Crystal record: K2Cd2OSe2 (C2/m)

This crystal was modelled from Cs2Cd2OSe2 (C2/m) by replacing Cs by K.

Method
The geometry is from HSE06 (420 eV cutoff) under symmetry constraints. Values from r2SCAN, the machine-learned potential MACE-MPA-0 and PBEsol follow a separate relaxation.

Computing times, on virtual CPUs of a shared AMD EPYC server
Method | k-points | One run
HSE06 | 6×6×4 | 45 s on 4 CPUs
PBEsol | 6×6×4 | 32 s on 1 CPU
r2SCAN | 6×6×4 | 57 s on 1 CPU
MACE-MPA-0 | n/a | under 1 s on 1 CPU
One run is the wall time to compute the 7-atom cell from scratch, at fixed geometry with those k-points, plus any analysis of its bands, orbitals and charges, which differs between methods.

Structure
The crystal is monoclinic (C2/m). Its primitive cell in fractional coordinates:
a, b, c = 6.913, 6.913, 7.612 Å; α, β, γ = 119.76°, 119.76°, 35.69°
O 0 0 0
Se 0.1866 0.1866 0.7198
Se 0.8134 0.8134 0.2802
Cd 0.1792 0.1792 0.078
Cd 0.8208 0.8208 0.922
K 0.4496 0.4496 0.7104
K 0.5504 0.5504 0.2896

Cd has 1 O at 2.11 and 3 Se at 2.67 to 2.78 Å.

Properties
Property | HSE06 | r2SCAN | MACE-MPA-0 | PBEsol
Band gap (eV) | 2.30 | 1.85 | n/a | 1.30
Formation energy (eV/atom) | −1.085 | −1.178 | −1.050 | −0.998
Volume per atom (Å³) | 25.87 | 25.39 | 26.74 | 24.80
Bulk modulus (GPa) | n/a | n/a | 22 | 27
Harmonic-mean electron mass (m_e) | n/a | 0.228 | n/a | 0.189
Harmonic-mean hole mass (m_e) | n/a | 0.63 | n/a | 0.51
Shear modulus (GPa) | n/a | n/a | 12 | 13
Debye temperature from elasticity (K) | n/a | n/a | 184 | 195

In HSE06 the gap is direct.

Stability
At 0 K, HSE06 finds no imaginary vibration at the zone centre.